Orthorhombic SnSiGe2O8 from first principles

This crystal was built from SnGeO4 (Cmmm; itself made from SnO2 by substitution) by replacing 50% of the Sn by Si in an ordered pattern.

How was it computed?
Structure relaxed by PBEsol in a DFT program. Also run on that structure: the hybrid HSE06+D3(BJ)-ATM. Relaxed separately: the machine-learned potential SevenNet-l3i5+D3(BJ).

Computing times, on virtual CPUs of a shared Intel Xeon (Granite Rapids) server
Method | k-points | One run
PBEsol | 6×6×6 | 46 s on 1 CPU
r2SCAN | 6×6×6 | 44 s on 1 CPU
HSE06+D3(BJ)-ATM | 3×3×3 | 50 s on 1 CPU
SevenNet-l3i5+D3(BJ) | n/a | under 1 s on 1 CPU
One run is the wall time to compute the 12-atom cell from scratch, at fixed geometry with those k-points, plus any analysis of its bands, orbitals and charges, which differs between methods.

Where are the atoms?
{"space_group": "Immm (No. 71)", "abc_angstrom": [5.841, 6.258, 6.389], "angles": [90, 90, 90], "sites": [["O", "4j", 0.5, 0, 0.1929], ["O", "4i", 0, 0, 0.1869], ["O", "8n", 0.2213, 0.307, 0], ["Ge", "4e", 0.2474, 0, 0], ["Si", "2d", 0, 0.5, 0], ["Sn", "2c", 0, 0, 0.5]]}

What does the calculation predict?
Property | Method and value
Band gap (eV) | PBEsol gives 1.96, HSE06+D3(BJ)-ATM gives 3.90
Formation energy (eV/atom) | PBEsol gives −1.934, SevenNet-l3i5+D3(BJ) gives −1.902
Volume per atom (Å³) | PBEsol gives 9.73, SevenNet-l3i5+D3(BJ) gives 9.82
Bulk modulus (GPa) | PBEsol gives 222, SevenNet-l3i5+D3(BJ) gives 209
Harmonic-mean electron mass (m_e) | PBEsol gives 0.256
Harmonic-mean hole mass (m_e) | PBEsol gives 1.33

In PBEsol the gap is direct in this ordered cell; the valence edge is mainly O p; the conduction edge is mainly Ge s and O s.

What is known of its stability?
At 0 K, PBEsol finds no imaginary vibration at the zone centre. Its PBEsol energy of mixing from SnGeO4 and SiGeO4 in the Cmmm structure is +36 meV/atom.